Computed properties of TaCoGa2 (Cmcm)

This crystal was modelled from ZrCoGa2 (Cmcm) by replacing Zr by Ta.

How was it computed?
r2SCAN: meta-GGA DFT (our DFT code), gave the structure
HSE06: hybrid DFT (our DFT code), relaxed for itself
PBEsol: plane-wave DFT (our DFT code), relaxed for itself

Computing times, on virtual CPUs of a shared AMD EPYC server
Method | k-points | One run
r2SCAN (our DFT code) | 10×10×6 | 1.7 min on 1 CPU
PBEsol (our DFT code) | 10×10×6 | 68 s on 1 CPU
r2SCAN (our DFT code, second run) | 10×10×6 | 56 s on 1 CPU
HSE06 (our DFT code) | 8×8×5 | 84 s on 6 CPUs
PBEsol+DMFT (w2dynamics) | 10×10×6 | not given
One run is the wall time to compute the 8-atom cell from scratch, at fixed geometry with those k-points, plus any analysis of its bands, orbitals and charges, which differs between methods. DMFT's k-points and times are for primitive cells, which can have fewer atoms, and one run covers its bands and all the iterations of its loop.

The properties listed below are for a state with no moment on Co. HSE06 tends to make a metal's bands too wide and its moments too large, so a GGA is often nearer to measurement. The density of states is a broadened average over interpolated bands, and can be 20% or more from the value at the Fermi level itself.

Where are the atoms?
The crystal is orthorhombic, Cmcm (No. 63), with a = 3.908 Å, b = 9.206 Å, c = 6.230 Å. Its sites are Co 4c (0, 0.211, 1/4); Ga 8f (0, 0.634, 0.050); Ta 4c (0, 0.071, 3/4).

What does the calculation predict?
Property | Method and value
Formation energy (eV/atom) | r2SCAN gives −0.183, HSE06 gives −0.115, PBEsol gives −0.261
Volume per atom (Å³) | r2SCAN gives 14.01, HSE06 gives 14.01, PBEsol gives 13.88
Bulk modulus (GPa) | r2SCAN gives 188, HSE06 gives 189, PBEsol gives 188
Density of states at E_F (states/eV per atom) | r2SCAN gives 0.44, HSE06 gives 0.27, PBEsol gives 0.50
Shear modulus (GPa) | r2SCAN gives 72, HSE06 gives 74, PBEsol gives 68
Debye temperature from elasticity (K) | r2SCAN gives 351, HSE06 gives 356, PBEsol gives 341

It has no band gap in r2SCAN, and the states at the Fermi level are mainly Ta d and Co d. It has none in HSE06 either. VdW-DF2 in the program VASP disagrees on the volume per atom, giving 15.41 Å³. Dynamical mean-field theory (PBEsol+DMFT in w2dynamics; U = 7.3 eV and J = 0.88 eV on Co d) describes the paramagnet at 600 K. Such results depend on U and J. The paramagnet is a Fermi liquid. It has a mass enhancement of 1.2 and no large unscreened d moment.

What is known of its stability?
At 0 K, PBEsol finds no imaginary vibration at the zone centre, though the machine-learned potential PET-OMat-S finds it unstable against strain.